Relaxed structures: Ti6IrBi

In Ti6IrBi, one Ir atom in 4 was replaced by Co, Ni or Cu. All runs used one cell of 32 atoms, in which the atoms and the lattice relaxed.

Co substituting for Ir in Ti6IrBi (Pm-3), 1 in 4, relaxed in r2SCAN:
{"group": "Im-3", "cell": {"a": 10.249}, "sites": [["Bi", "8c", 0.25, 0.25, 0.25], ["Co", "2a", 0, 0, 0], ["Ir", "6b", 0, 0, 0.5], ["Ti", "24g", 0, 0.2489, 0.116], ["Ti", "24g", 0, 0.2502, 0.3823]]}

Co substituting for Ir in Ti6IrBi (Pm-3), 1 in 4, relaxed in PBEsol:
{"group": "Im-3", "cell": {"a": 10.156}, "sites": [["Bi", "8c", 0.25, 0.25, 0.25], ["Co", "2a", 0, 0, 0], ["Ir", "6b", 0, 0, 0.5], ["Ti", "24g", 0, 0.2489, 0.1159], ["Ti", "24g", 0, 0.2503, 0.3822]]}

Co substituting for Ir in Ti6IrBi (Pm-3), 1 in 4, relaxed in HSE06:
{"group": "Im-3", "cell": {"a": 10.226}, "sites": [["Bi", "8c", 0.25, 0.25, 0.25], ["Co", "2a", 0, 0, 0], ["Ir", "6b", 0, 0, 0.5], ["Ti", "24g", 0, 0.2486, 0.1165], ["Ti", "24g", 0, 0.2501, 0.3823]]}

Ni substituting for Ir in Ti6IrBi (Pm-3), 1 in 4, relaxed in r2SCAN:
{"group": "Im-3", "cell": {"a": 10.257}, "sites": [["Bi", "8c", 0.25, 0.25, 0.25], ["Ir", "6b", 0, 0, 0.5], ["Ni", "2a", 0, 0, 0], ["Ti", "24g", 0, 0.2505, 0.3813], ["Ti", "24g", 0, 0.2518, 0.1158]]}

Ni substituting for Ir in Ti6IrBi (Pm-3), 1 in 4, relaxed in PBEsol:
{"group": "Im-3", "cell": {"a": 10.164}, "sites": [["Bi", "8c", 0.25, 0.25, 0.25], ["Ir", "6b", 0, 0, 0.5], ["Ni", "2a", 0, 0, 0], ["Ti", "24g", 0, 0.2504, 0.3813], ["Ti", "24g", 0, 0.2515, 0.1158]]}

Ni substituting for Ir in Ti6IrBi (Pm-3), 1 in 4, relaxed in HSE06:
{"group": "Im-3", "cell": {"a": 10.235}, "sites": [["Bi", "8c", 0.25, 0.25, 0.25], ["Ir", "6b", 0, 0, 0.5], ["Ni", "2a", 0, 0, 0], ["Ti", "24g", 0, 0.2503, 0.3812], ["Ti", "24g", 0, 0.252, 0.1164]]}

Cu substituting for Ir in Ti6IrBi (Pm-3), 1 in 4, relaxed in r2SCAN:
{"group": "Im-3", "cell": {"a": 10.275}, "sites": [["Bi", "8c", 0.25, 0.25, 0.25], ["Cu", "2a", 0, 0, 0], ["Ir", "6b", 0, 0, 0.5], ["Ti", "24g", 0, 0.251, 0.3805], ["Ti", "24g", 0, 0.2553, 0.1162]]}

Cu substituting for Ir in Ti6IrBi (Pm-3), 1 in 4, relaxed in PBEsol:
{"group": "Im-3", "cell": {"a": 10.181}, "sites": [["Bi", "8c", 0.25, 0.25, 0.25], ["Cu", "2a", 0, 0, 0], ["Ir", "6b", 0, 0, 0.5], ["Ti", "24g", 0, 0.2509, 0.3807], ["Ti", "24g", 0, 0.2548, 0.1161]]}

Cu substituting for Ir in Ti6IrBi (Pm-3), 1 in 4, relaxed in HSE06:
{"group": "Im-3", "cell": {"a": 10.253}, "sites": [["Bi", "8c", 0.25, 0.25, 0.25], ["Cu", "2a", 0, 0, 0], ["Ir", "6b", 0, 0, 0.5], ["Ti", "24g", 0, 0.2508, 0.3803], ["Ti", "24g", 0, 0.2562, 0.1169]]}
